Relaxed structures: InAs

Films of InAs with (10-10) faces were cut to different thicknesses. Each has the bulk's composition, and bare surfaces. The in-plane lattice was held at the bulk's, and all atoms relaxed.

The (10-10) surface of InAs (P63mc), 3.8 Å film, relaxed in PBE (Quantum ESPRESSO):
4
Lattice="4.3666 0 0 0 7.1728 0 0 0 14.2576" pbc="T T F"
As 2.183 4.643 6.101
In 0 3.423 6.983
In 2.183 7.009 7.275
As 0 1.056 8.156

The (10-10) surface of InAs (P63mc), 7.5 Å film, relaxed in PBE (Quantum ESPRESSO):
8
Lattice="4.3666 0 0 0 7.1728 0 0 0 18.0306" pbc="T T F"
As 2.183 4.442 6.168
In 2.183 6.863 7.105
In 0 3.797 7.597
As 0 1.03 7.813
As 0 4.616 10.217
In 0 0.21 10.434
In 2.183 3.276 10.926
As 2.183 0.856 11.863

The (10-10) surface of InAs (P63mc), 11.3 Å film, relaxed in PBE (Quantum ESPRESSO):
12
Lattice="4.3666 0 0 0 7.1728 0 0 0 21.8035" pbc="T T F"
As 2.183 4.392 6.179
In 2.183 6.821 7.075
In 0 3.76 7.615
As 0 1 7.776
As 0 4.556 10.206
In 0 0.082 10.338
In 2.183 3.668 11.465
As 2.183 0.97 11.597
As 2.183 4.587 14.027
In 2.183 0.174 14.188
In 0 3.234 14.729
As 0 0.806 15.625

The (10-10) surface of InAs (P63mc), 15.1 Å film, relaxed in PBE (Quantum ESPRESSO):
16
Lattice="4.3666 0 0 0 7.1728 0 0 0 25.5764" pbc="T T F"
As 2.183 4.369 6.182
In 2.183 6.801 7.063
In 0 3.747 7.625
As 0 0.983 7.76
As 0 4.529 10.218
In 0 0.049 10.313
In 2.183 3.652 11.486
As 2.183 0.96 11.56
As 2.183 4.547 14.016
In 2.183 0.066 14.091
In 0 3.635 15.263
As 0 0.942 15.359
As 0 4.57 17.816
In 0 0.161 17.952
In 2.183 3.215 18.513
As 2.183 0.782 19.394
